Relaxed structures: Zn3P2

Hydrostatic pressure was applied to Zn3P2. The atoms and the lattice relaxed at each pressure.

Zn3P2 (Pn-3m), unstable to distortion according to a learned potential, relaxed in PBE (GPAW):
{"group": "Pn-3m", "origin": 2, "cell": {"a": 5.705}, "sites": [["P", "4b", 0, 0, 0], ["Zn", "6d", 0.25, 0.25, 0.75]]}

Zn3P2 (Pn-3m), at 4 GPa, relaxed in PBE (GPAW):
{"group": "Pn-3m", "origin": 2, "cell": {"a": 5.611}, "sites": [["P", "4b", 0, 0, 0], ["Zn", "6d", 0.25, 0.25, 0.75]]}

Zn3P2 (Pn-3m), at 8 GPa, relaxed in PBE (GPAW):
{"group": "Pn-3m", "origin": 2, "cell": {"a": 5.536}, "sites": [["P", "4b", 0, 0, 0], ["Zn", "6d", 0.25, 0.25, 0.75]]}

Zn3P2 (Pn-3m), at 12 GPa, relaxed in PBE (GPAW):
{"group": "Pn-3m", "origin": 2, "cell": {"a": 5.473}, "sites": [["P", "4b", 0, 0, 0], ["Zn", "6d", 0.25, 0.25, 0.75]]}
